WZrTe4 (Cmm2)

This crystal was derived from WMoTe4 (Cmm2) by replacing Mo by Ti, then replacing Ti by Zr.

The geometry is from r2SCAN+rVV10 (VASP, 500 eV cutoff) under symmetry constraints. Single-point runs followed with the hybrid HSE06 (VASP) and OFR2 (VASP). Values from rev-vdW-DF2 (VASP) follow a separate relaxation.

Computing times, on virtual CPUs of a shared AMD EPYC server
Method | k-points | One run
r2SCAN+rVV10 (VASP) | 10×6×10 | 3.1 min on 8 CPUs
rev-vdW-DF2 (VASP) | 10×6×10 | 2.2 min on 6 CPUs
OFR2 (VASP) | 10×6×10 | 3.3 min on 4 CPUs
HSE06 (VASP) | 8×6×8 | 44 min on 16 CPUs
One run is the wall time to compute the 6-atom cell from scratch, at fixed geometry with those k-points, plus any analysis of its bands, orbitals and charges, which differs between methods. HSE06 (VASP) takes its exact exchange from every second k-point along each axis.

HSE06 tends to make a metal's bands too wide and its moments too large, so a GGA is often nearer to measurement. OFR2 is an orbital-free form of r2SCAN, made for metals, which takes the density's Laplacian in place of the kinetic energy density. The density of states is a broadened average over interpolated bands, and can be 20% or more from the value at the Fermi level itself.

Property | Method and value
Formation energy (eV/atom) | r2SCAN+rVV10 gives −0.424, rev-vdW-DF2 gives −0.349
Volume per atom (Å³) | r2SCAN+rVV10 gives 28.51, rev-vdW-DF2 gives 27.78
Density of states at E_F (states/eV per atom) | r2SCAN+rVV10 gives 0.46, HSE06 gives 0.24, rev-vdW-DF2 gives 0.61, OFR2 gives 0.53

It has no band gap in r2SCAN+rVV10, and the states at the Fermi level are mainly W d and Te p. It has none in HSE06 either.

The crystal is orthorhombic (Cmm2). Its primitive cell in POSCAR format:
WZrTe4
1.0
3.7146 0 0
0 0 6.4513
1.8573 -7.1384 0
Zr Te W
1 4 1
Direct
0.5 0.477 0
0.1345 0.3228 0.731
0.8655 0.3228 0.269
0.3781 0.8459 0.2437
0.6219 0.8459 0.7563
0 0.0144 0